Relaxed structures from a DFT study of interstitial Cu in BN (F-43m)

They can include metastable forms and reference structures, such as a clean host or a free molecule. Learned potentials proposed many of the starting structures, and made any amorphous part.

A periodic cell (B64CuN64, charge +2, net moment 1 μB), relaxed in r2SCAN:
129
Lattice="-7.2194 0 7.2194 0 7.2194 7.2194 -7.2194 7.2194 0" pbc="T T T"
B -0.029 1.822 1.792
B -1.821 3.605 1.791
N -6.481 6.532 2.495
N -4.39 4.438 2.624
N -2.711 2.679 2.694
N -8.176 8.16 2.693
B -1.828 1.797 3.603
B -3.615 3.464 3.573
B -0.013 3.613 3.61
Cu -5.773 5.424 3.608
B -3.792 5.421 3.601
B -7.274 7.272 3.564
B -5.445 9.05 3.607
N -4.533 2.691 4.507
N -2.772 4.553 4.473
N -8.134 6.315 4.497
N -9.944 8.121 4.506
N -6.341 8.132 4.498
N -8.153 9.938 4.508
N -4.398 6.4 4.587
N -6.475 4.31 4.717
B -3.625 1.789 5.412
B -0.013 5.417 5.414
B -9.039 7.219 5.404
B -1.821 7.234 5.42
B -5.472 7.256 5.44
B -7.242 9.03 5.416
B -3.644 9.051 5.42
B -5.44 10.838 5.408
B -5.456 3.56 5.466
B -7.273 5.386 5.457
B -9.012 10.79 5.455
B -3.618 5.45 5.561
N -6.337 2.675 6.349
N -8.175 4.51 6.341
N -4.534 4.517 6.333
N -9.945 6.324 6.304
N -6.341 6.316 6.315
N -2.712 6.33 6.344
N -11.748 8.125 6.308
N -8.142 8.127 6.31
N -4.545 8.133 6.316
N -9.948 9.933 6.311
N -6.344 9.934 6.311
N -8.153 11.736 6.306
B -5.436 1.811 7.215
B -7.247 3.607 7.227
B -3.625 3.613 7.237
B -9.047 5.421 7.201
B -5.444 5.422 7.235
B -1.828 5.421 7.229
B -10.846 7.227 7.194
B -7.242 7.231 7.216
B -3.644 7.235 7.235
B -9.036 9.03 7.216
B -5.448 9.031 7.216
B -1.838 9.03 7.215
B -7.241 10.831 7.217
B -3.643 10.826 7.195
B -5.444 12.639 7.196
N -8.153 2.715 8.117
N -9.931 4.511 8.081
N -6.344 4.519 8.12
N -11.754 6.323 8.094
N -8.154 6.325 8.122
N -4.539 6.324 8.122
N -9.949 8.127 8.117
N -6.344 8.127 8.117
N -2.743 8.131 8.112
N -13.557 8.166 8.077
N -11.748 9.936 8.118
N -8.142 9.934 8.118
N -4.545 9.93 8.112
N -9.945 11.737 8.123
N -6.34 11.746 8.113
N -8.175 13.551 8.085
B -10.837 5.388 8.866
B -5.434 3.62 9.024
B -7.232 5.424 9.018
B -3.632 5.421 9.028
B -5.44 7.223 9.023
B -1.845 7.231 9.015
B -12.682 7.28 8.965
B -9.014 7.27 8.976
B -7.241 9.031 9.016
B -3.643 9.011 9.011
B -10.846 9.052 9.018
B -9.039 10.842 9.027
B -5.469 10.809 8.993
B -7.273 12.681 8.974
N -8.141 4.516 9.919
N -6.342 6.323 9.921
N -11.755 8.15 9.92
N -8.153 8.122 9.919
N -4.538 8.122 9.92
N -13.563 9.937 9.92
N -9.945 9.94 9.92
N -6.34 9.93 9.929
N -11.755 11.739 9.922
N -8.134 11.747 9.93
N -9.95 13.543 9.92
N -9.994 6.288 9.957
B -8.95 5.419 10.826
B -5.434 5.421 10.825
B -7.232 7.228 10.821
B -3.632 7.218 10.825
B -9.048 9.045 10.823
B -5.443 9.011 10.824
B -10.851 10.843 10.825
B -9.046 12.64 10.825
B -10.84 7.378 10.854
B -7.272 10.789 10.859
N -8.14 6.324 11.727
N -6.344 8.124 11.725
N -9.932 8.162 11.733
N -11.758 9.939 11.726
N -8.174 9.904 11.735
N -13.561 11.738 11.725
N -9.95 11.738 11.726
N -11.755 13.541 11.724
B -5.434 7.222 12.626
B -7.247 9.018 12.639
B -9.064 10.831 12.635
B -10.851 12.64 12.622
N -8.153 8.127 13.528
N -9.962 9.93 13.533
N -11.758 11.737 13.524
N -13.563 13.542 13.526
B -7.248 7.235 14.423

A periodic cell (B64CuN64, net moment 1 μB), relaxed in r2SCAN with forces of up to 0.11 eV/Å left:
129
Lattice="-7.2194 0 7.2194 0 7.2194 7.2194 -7.2194 7.2194 0" pbc="T T T"
B -5.414 3.618 1.817
B -1.81 3.607 1.81
N -6.479 6.592 2.431
N -4.384 4.465 2.64
N -2.7 2.692 2.711
N -8.181 8.175 2.691
B -7.258 7.332 3.532
B -5.41 1.792 3.626
B -1.822 1.815 3.61
B -3.576 3.575 3.631
Cu -6.46 5.42 3.619
B -7.219 10.824 3.611
B -4.773 5.162 3.857
N -4.502 2.674 4.525
N -2.657 4.498 4.524
N -8.16 6.312 4.513
N -9.928 8.116 4.516
N -6.32 8.121 4.492
N -8.116 9.918 4.514
N -4.38 6.379 4.555
N -6.498 4.23 4.79
B -3.574 5.394 5.449
B -12.634 7.217 5.421
B -9.033 7.218 5.42
B -5.413 7.206 5.405
B -1.81 7.214 5.417
B -10.824 9.008 5.423
B -7.218 9.019 5.415
B -3.624 9.016 5.415
B -9.002 10.818 5.426
B -5.42 10.826 5.417
B -7.219 12.632 5.419
B -5.396 3.547 5.477
B -7.274 5.343 5.535
N -4.5 4.498 6.347
N -9.931 6.314 6.319
N -6.319 6.291 6.32
N -2.699 6.311 6.33
N -11.727 8.116 6.319
N -8.117 8.114 6.315
N -4.528 8.114 6.315
N -9.917 9.919 6.322
N -6.319 9.923 6.318
N -8.116 11.727 6.323
N -6.319 2.659 6.363
N -8.183 4.491 6.377
B -5.419 1.804 7.221
B -7.231 3.587 7.244
B -12.631 5.423 7.219
B -9.044 5.407 7.24
B -5.41 5.398 7.232
B -1.821 5.414 7.211
B -10.826 7.22 7.217
B -7.22 7.212 7.223
B -3.622 7.211 7.22
B -9.019 9.02 7.224
B -5.423 9.019 7.223
B -1.824 9.02 7.223
B -10.823 10.82 7.236
B -7.218 10.828 7.225
B -3.624 10.828 7.227
N -8.139 2.706 8.124
N -9.926 4.511 8.116
N -6.321 4.503 8.127
N -11.725 6.325 8.111
N -8.12 6.312 8.123
N -4.519 6.311 8.124
N -9.919 8.121 8.121
N -6.32 8.116 8.124
N -2.733 8.124 8.117
N -13.539 8.168 8.074
N -11.727 9.923 8.126
N -8.117 9.926 8.127
N -4.528 9.925 8.127
N -9.928 11.726 8.126
N -6.32 11.748 8.12
N -8.18 13.55 8.068
B -7.258 12.709 8.913
B -7.232 1.823 9.007
B -10.797 5.422 8.995
B -7.22 5.408 9.027
B -3.617 5.409 9.025
B -9.013 7.22 9.023
B -5.418 7.214 9.029
B -1.839 7.231 9.012
B -12.629 7.283 8.961
B -10.825 9.026 9.024
B -7.22 9.02 9.031
B -3.622 9.023 9.032
B -12.633 10.823 9.026
B -9.031 10.824 9.026
N -8.119 4.506 9.925
N -9.908 6.321 9.92
N -6.319 6.312 9.929
N -11.724 8.13 9.917
N -8.12 8.119 9.928
N -4.519 8.117 9.93
N -13.54 9.924 9.922
N -9.93 9.923 9.928
N -6.32 9.921 9.95
N -11.736 11.727 9.928
N -8.157 11.73 9.931
N -9.944 13.538 9.923
B -9.006 5.41 10.834
B -10.796 7.248 10.821
B -7.22 7.216 10.835
B -3.618 7.218 10.835
B -12.63 9.024 10.82
B -9.044 9.004 10.836
B -10.838 10.822 10.831
B -12.637 12.63 10.833
B -9.065 12.63 10.833
B -7.274 10.71 10.899
N -8.119 6.316 11.734
N -9.926 8.125 11.729
N -6.322 8.114 11.739
N -11.739 9.923 11.73
N -13.539 11.728 11.732
N -9.945 11.722 11.739
N -11.736 13.533 11.734
N -8.183 9.865 11.75
B -10.838 12.632 12.641
B -7.231 9 12.656
B -9.061 10.809 12.653
N -8.139 8.117 13.536
N -9.954 9.915 13.545
N -11.739 11.73 13.538
N -13.541 13.539 13.536
B -7.232 7.236 14.422

A periodic cell (B64CuN64, net moment 1 μB), relaxed in r2SCAN:
129
Lattice="-7.2194 0 7.2194 0 7.2194 7.2194 -7.2194 7.2194 0" pbc="T T T"
B -5.407 3.605 1.804
B -1.804 3.605 1.803
B -7.187 5.427 1.818
B -9.012 7.237 1.823
N -2.703 2.699 2.699
N -4.505 4.508 2.701
N -6.291 6.321 2.709
N -8.105 8.122 2.702
B -7.203 3.61 3.62
B -3.614 3.595 3.598
B -9.012 5.433 3.628
B -5.402 5.408 3.609
B -1.804 5.409 3.607
B -10.825 7.219 3.609
B -7.201 7.217 3.606
B -9.012 9.003 3.586
N -4.523 2.694 4.478
N -6.323 4.507 4.495
N -2.704 4.489 4.506
N -8.104 6.314 4.51
N -4.496 6.311 4.51
N -9.924 8.075 4.463
N -6.29 8.112 4.5
N -8.061 9.907 4.45
B -8.97 10.76 5.298
B -3.627 1.743 5.352
B -5.449 3.59 5.383
B -7.214 5.41 5.412
B -3.61 5.405 5.424
B -9.013 7.196 5.393
B -5.4 7.213 5.414
B -1.806 7.215 5.415
B -7.182 9.006 5.396
N -9.745 9.647 6.035
N -6.368 2.693 6.301
N -8.124 4.512 6.31
N -4.638 4.582 6.27
N -9.923 6.311 6.306
N -6.318 6.321 6.315
N -2.705 6.318 6.332
N -11.744 8.091 6.302
N -8.06 8.061 6.295
N -4.505 8.119 6.315
N -6.298 9.918 6.307
N -8.087 11.725 6.314
B -4.249 3.364 6.968
B -8.97 8.906 7.149
B -5.45 1.773 7.2
B -7.238 3.606 7.215
B -12.626 5.414 7.215
B -9.024 5.412 7.214
B -5.446 5.445 7.228
B -14.423 7.229 7.219
B -10.834 7.208 7.204
B -7.198 7.2 7.213
B -3.612 7.221 7.229
B -5.405 9.018 7.218
B -1.805 9.02 7.218
Cu -9.781 10.818 7.223
B -7.179 10.826 7.216
B -1.768 5.529 7.295
N -8.124 2.703 8.12
N -9.924 4.509 8.116
N -6.335 4.517 8.124
N -11.725 6.313 8.115
N -8.123 6.315 8.116
N -4.519 6.328 8.129
N -13.544 8.107 8.114
N -9.924 8.118 8.095
N -6.312 8.118 8.118
N -2.704 8.121 8.123
N -8.083 9.924 8.115
N -4.507 9.924 8.117
N -6.3 11.734 8.122
N -8.065 13.589 8.135
N -11.861 9.884 8.185
N -9.77 12.007 8.394
B -10.825 5.41 9.02
B -7.229 5.416 9.026
B -12.622 7.22 9.017
B -9.023 7.217 9.018
B -5.418 7.223 9.026
B -14.433 9.022 9.02
B -10.83 9.035 9.013
B -7.211 9.019 9.023
B -3.61 9.019 9.023
B -5.447 3.619 9.054
B -3.616 5.479 9.089
B -8.986 10.908 9.139
N -8.123 4.509 9.922
N -9.923 6.313 9.92
N -6.324 6.317 9.924
N -11.716 8.122 9.918
N -8.126 8.122 9.918
N -4.516 8.119 9.92
N -13.538 9.927 9.929
N -9.924 9.945 9.925
N -6.316 9.922 9.919
N -11.739 11.741 9.934
N -8.064 11.747 9.979
N -9.925 13.584 9.972
B -5.418 5.416 10.832
B -10.82 7.217 10.825
B -7.225 7.216 10.825
B -12.619 9.025 10.822
B -9.025 9.025 10.825
B -5.421 9.017 10.814
B -14.418 10.823 10.81
B -10.833 10.839 10.83
N -8.126 6.31 11.729
N -9.925 8.119 11.727
N -6.327 8.115 11.723
N -11.724 9.927 11.726
N -8.128 9.924 11.722
N -13.533 11.729 11.727
N -9.923 11.735 11.729
N -11.736 13.531 11.727
B -5.422 7.204 12.627
B -10.824 9.023 12.632
B -7.243 9.014 12.624
B -12.625 10.828 12.628
B -9.025 10.828 12.629
B -14.432 12.633 12.63
B -10.83 12.633 12.629
N -8.128 8.115 13.531
N -9.924 9.924 13.532
N -11.727 11.729 13.531
N -13.536 13.53 13.53
B -10.826 10.826 14.436
